Relaxed structures: CsOs2O6

Biaxial strain was applied to CsOs2O6 in the (001) plane. Positive strain is tensile. Indices refer to the conventional cell of the ordered crystal (Fd-3m). The atoms and the rest of the lattice relaxed, so that the only stress is the imposed one.

CsOs2O6 (Fd-3m), relaxed in r2SCAN (VASP) (doubtful):
{"group": "Fd-3m", "origin": 2, "cell": {"a": 10.19}, "sites": [["Cs", "8b", 0.125, 0.125, 0.625], ["O", "48f", 0.0641, 0.375, 0.375], ["Os", "16c", 0, 0, 0]]}

CsOs2O6 (Fd-3m), relaxed in PBEsol (GPAW):
{"group": "Fd-3m", "origin": 2, "cell": {"a": 10.113}, "sites": [["Cs", "8a", 0.125, 0.125, 0.125], ["O", "48f", 0.0636, 0.375, 0.875], ["Os", "16d", 0, 0, 0.5]]}

CsOs2O6 (Fd-3m), relaxed in PBE (CP2K):
{"group": "Fd-3m", "origin": 2, "cell": {"a": 10.232}, "sites": [["Cs", "8b", 0.125, 0.125, 0.625], ["O", "48f", 0.0632, 0.375, 0.375], ["Os", "16c", 0, 0, 0]]}

CsOs2O6 (Fd-3m), -3% biaxial strain in the (001) plane, relaxed in r2SCAN (VASP):
{"group": "I4_1/amd", "origin": 2, "cell": {"a": 6.99, "c": 10.432}, "sites": [["Cs", "4a", 0, 0.25, 0.875], ["O", "8e", 0, 0.25, 0.182], ["O", "16g", 0.1904, 0.0596, 0.375], ["Os", "8d", 0, 0, 0.5]]}

CsOs2O6 (Fd-3m), -3% biaxial strain in the (001) plane, relaxed in PBEsol (GPAW):
{"group": "I4_1/amd", "origin": 2, "cell": {"a": 6.936, "c": 10.352}, "sites": [["Cs", "4a", 0, 0.25, 0.875], ["O", "8e", 0, 0.25, 0.1824], ["O", "16g", 0.1899, 0.0601, 0.375], ["Os", "8d", 0, 0, 0.5]]}

CsOs2O6 (Fd-3m), -3% biaxial strain in the (001) plane, relaxed in PBE (CP2K):
{"group": "I4_1/amd", "origin": 2, "cell": {"a": 7.018, "c": 10.463}, "sites": [["Cs", "4a", 0, 0.25, 0.875], ["O", "8e", 0, 0.25, 0.1832], ["O", "16g", 0.1896, 0.0604, 0.375], ["Os", "8d", 0, 0, 0.5]]}

CsOs2O6 (Fd-3m), -1.5% biaxial strain in the (001) plane, relaxed in r2SCAN (VASP):
{"group": "I4_1/amd", "origin": 2, "cell": {"a": 7.098, "c": 10.31}, "sites": [["Cs", "4a", 0, 0.25, 0.875], ["O", "8e", 0, 0.25, 0.1843], ["O", "16g", 0.19, 0.06, 0.375], ["Os", "8d", 0, 0, 0.5]]}

CsOs2O6 (Fd-3m), -1.5% biaxial strain in the (001) plane, relaxed in PBEsol (GPAW):
{"group": "I4_1/amd", "origin": 2, "cell": {"a": 7.043, "c": 10.232}, "sites": [["Cs", "4a", 0, 0.25, 0.875], ["O", "8e", 0, 0.25, 0.1848], ["O", "16g", 0.1894, 0.0606, 0.375], ["Os", "8d", 0, 0, 0.5]]}

CsOs2O6 (Fd-3m), -1.5% biaxial strain in the (001) plane, relaxed in PBE (CP2K):
{"group": "I4_1/amd", "origin": 2, "cell": {"a": 7.126, "c": 10.346}, "sites": [["Cs", "4a", 0, 0.25, 0.875], ["O", "8e", 0, 0.25, 0.1853], ["O", "16g", 0.1891, 0.0609, 0.375], ["Os", "8d", 0, 0, 0.5]]}

CsOs2O6 (Fd-3m), +1.5% biaxial strain in the (001) plane, relaxed in r2SCAN (VASP):
{"group": "I4_1/amd", "origin": 2, "cell": {"a": 7.314, "c": 10.073}, "sites": [["Cs", "4a", 0, 0.25, 0.875], ["O", "8e", 0, 0.25, 0.1868], ["O", "16g", 0.188, 0.062, 0.375], ["Os", "8d", 0, 0, 0.5]]}

CsOs2O6 (Fd-3m), +1.5% biaxial strain in the (001) plane, relaxed in PBEsol (GPAW):
{"group": "I4_1/amd", "origin": 2, "cell": {"a": 7.258, "c": 9.997}, "sites": [["Cs", "4a", 0, 0.25, 0.875], ["O", "8e", 0, 0.25, 0.1872], ["O", "16g", 0.1875, 0.0625, 0.375], ["Os", "8d", 0, 0, 0.5]]}

CsOs2O6 (Fd-3m), +1.5% biaxial strain in the (001) plane, relaxed in PBE (CP2K):
{"group": "I4_1/amd", "origin": 2, "cell": {"a": 7.343, "c": 10.12}, "sites": [["Cs", "4a", 0, 0.25, 0.875], ["O", "8e", 0, 0.25, 0.1875], ["O", "16g", 0.1871, 0.0629, 0.375], ["Os", "8d", 0, 0, 0.5]]}

CsOs2O6 (Fd-3m), +3% biaxial strain in the (001) plane, relaxed in r2SCAN (VASP) (doubtful):
{"group": "I4_1/amd", "origin": 2, "cell": {"a": 7.422, "c": 9.96}, "sites": [["Cs", "4a", 0, 0.25, 0.875], ["O", "8e", 0, 0.25, 0.1871], ["O", "16g", 0.1866, 0.0634, 0.375], ["Os", "8d", 0, 0, 0.5]]}

CsOs2O6 (Fd-3m), +3% biaxial strain in the (001) plane, relaxed in PBEsol (GPAW):
{"group": "I4_1/amd", "origin": 2, "cell": {"a": 7.365, "c": 9.883}, "sites": [["Cs", "4a", 0, 0.25, 0.875], ["O", "8e", 0, 0.25, 0.1872], ["O", "16g", 0.1859, 0.0641, 0.375], ["Os", "8d", 0, 0, 0.5]]}

CsOs2O6 (Fd-3m), +3% biaxial strain in the (001) plane, relaxed in PBE (CP2K):
{"group": "I4_1/amd", "origin": 2, "cell": {"a": 7.452, "c": 10.011}, "sites": [["Cs", "4a", 0, 0.25, 0.875], ["O", "8e", 0, 0.25, 0.1875], ["O", "16g", 0.1856, 0.0644, 0.375], ["Os", "8d", 0, 0, 0.5]]}

CsOs2O6 (Fd-3m), +3% biaxial strain in the (001) plane, other dimensions held, relaxed in r2SCAN (VASP):
{"group": "I4_1/amd", "origin": 2, "cell": {"a": 7.422, "c": 10.191}, "sites": [["Cs", "4a", 0, 0.25, 0.875], ["O", "8e", 0, 0.25, 0.1883], ["O", "16g", 0.1854, 0.0646, 0.375], ["Os", "8d", 0, 0, 0.5]]}

CsOs2O6 (Fd-3m), +3% biaxial strain in the (001) plane, other dimensions held, relaxed in PBEsol (GPAW):
{"group": "I4_1/amd", "origin": 2, "cell": {"a": 7.365, "c": 10.112}, "sites": [["Cs", "4a", 0, 0.25, 0.875], ["O", "8e", 0, 0.25, 0.1885], ["O", "16g", 0.1848, 0.0652, 0.375], ["Os", "8d", 0, 0, 0.5]]}

CsOs2O6 (Fd-3m), +3% biaxial strain in the (001) plane, other dimensions held, relaxed in PBE (CP2K):
{"group": "I4_1/amd", "origin": 2, "cell": {"a": 7.452, "c": 10.232}, "sites": [["Cs", "4a", 0, 0.25, 0.875], ["O", "8e", 0, 0.25, 0.1887], ["O", "16g", 0.1846, 0.0654, 0.375], ["Os", "8d", 0, 0, 0.5]]}
